Computed properties of Hf2Ta2CN3 (P4mm)

This crystal was modelled from Hf2Zr2CN3 (P4mm; itself made from HfN by substitution) by replacing Zr by Ta.

r2SCAN: meta-GGA DFT (our DFT code), gave the structure
HSE06: hybrid DFT (our DFT code), relaxed for itself
PBEsol: plane-wave DFT (our DFT code), relaxed for itself

Computing times, on virtual CPUs of a shared AMD EPYC server
Method | k-points | One run
r2SCAN (our DFT code) | 11×11×4 | 53 s on 1 CPU
PBEsol (our DFT code) | 11×11×4 | 37 s on 1 CPU
revTPSS (VASP) | 11×11×4 | not given
HSE06 (our DFT code) | 9×9×3 | 75 s on 2 CPUs
One run is the wall time to compute the 8-atom cell from scratch, at fixed geometry with those k-points, plus any analysis of its bands, orbitals and charges, which differs between methods.

A machine-learned potential finds that this structure, once disturbed, distorts and gains at least 5 meV per atom. The formation energy's elemental references include diamond-cubic C. HSE06 tends to make a metal's bands too wide and its moments too large, so a GGA is often nearer to measurement. The density of states is a broadened average over interpolated bands, and can be 20% or more from the value at the Fermi level itself.

Property | r2SCAN | HSE06 | PBEsol
Formation energy (eV/atom) | −1.371 | −1.294 | −1.368
Volume per atom (Å³) | 11.25 | 11.17 | 11.07
Bulk modulus (GPa) | n/a | n/a | 307
Density of states at E_F (states/eV per atom) | 0.31 | 0.29 | 0.32
Shear modulus (GPa) | n/a | n/a | 174

It has no band gap in r2SCAN, and the states at the Fermi level are mainly Ta d and Hf d. It has none in HSE06 either.

At 0 K, PBEsol finds no imaginary vibration at the zone centre, though the machine-learned potential PET-OMat-S finds it unstable, with imaginary vibration in a supercell of 32 atoms (down to 116i cm⁻¹).

data_Hf2Ta2CN3
_symmetry_space_group_name_H-M 'P4mm'
_symmetry_Int_Tables_number 99
_cell_length_a 3.159
_cell_length_b 3.159
_cell_length_c 9.022
_cell_angle_alpha 90
_cell_angle_beta 90
_cell_angle_gamma 90
loop_
_atom_site_label
_atom_site_fract_x
_atom_site_fract_y
_atom_site_fract_z
C1 0.5 0.5 0.9992
N1 0 0 0.2503
N2 0.5 0.5 0.5008
N3 0 0 0.7502
Ta1 0 0 0.9928
Ta2 0.5 0.5 0.7589
Hf1 0.5 0.5 0.2433
Hf2 0 0 0.5044